Computed properties of BaIrCl6 (R-3m)

BaIrCl6 was derived from BaIrF6 (R-3) by replacing F by Cl.

The geometry is from r2SCAN (our DFT code, 500 eV cutoff) under symmetry constraints. Single-point runs followed with r2SCAN+SOC (VASP). Values from PBEsol (our DFT code) follow a separate relaxation.

Computing times, on virtual CPUs of a shared AMD EPYC server
Method | k-points | One run
r2SCAN (our DFT code) | 6×6×6 | 63 s on 1 CPU
PBEsol (our DFT code) | 6×6×6 | 40 s on 1 CPU
v2-sregTM (VASP) | 6×6×6 | not given
r2SCAN+SOC (VASP) | 6×6×6 | not given
SCAN (VASP) | 6×6×6 | not given
One run is the wall time to compute the 8-atom cell from scratch, at fixed geometry with those k-points, plus any analysis of its bands, orbitals and charges, which differs between methods.

A machine-learned potential finds that this structure, once disturbed, distorts and gains at least 29 meV per atom. r2SCAN tends to overstate a metal's moments. Bulk BaIrCl6 was computed with parallel spins. At its relaxed geometry under PBEsol, the lower of two antiparallel starts ends within 15 meV per magnetic atom, so the true order is left open. That test may not hold for r2SCAN, which finds much larger moments.

{"space_group": "R-3m (No. 166, hexagonal axes)", "abc_angstrom": [9.34, 9.34, 8.151], "angles": [90, 90, 120], "sites": [["Cl", "18h", 0.4355, 0.2177, 0.0022], ["Ba", "3a", 0, 0, 0], ["Ir", "3b", 0, 0, 0.5]]}

Property | r2SCAN | PBEsol | r2SCAN+SOC
Band gap (eV) | 0.00 | 0.00 | 0.27
Formation energy (eV/atom) | −1.473 | −1.291 | n/a
Spin moment per atom (μB) | 0.12 | 0.10 | 0.09
Volume per atom (Å³) | 25.66 | 24.52 | n/a

It has no band gap in r2SCAN, and the states at the Fermi level are mainly Ir d and Cl p. The hybrid HSE06 in our DFT code has no result, as its electronic state failed the program's own checks. The hybrid HSE06 in the program VASP has no result, as it failed a test of convergence.

At 0 K, r2SCAN finds it unstable, with imaginary vibration at the zone centre (down to 39i cm⁻¹).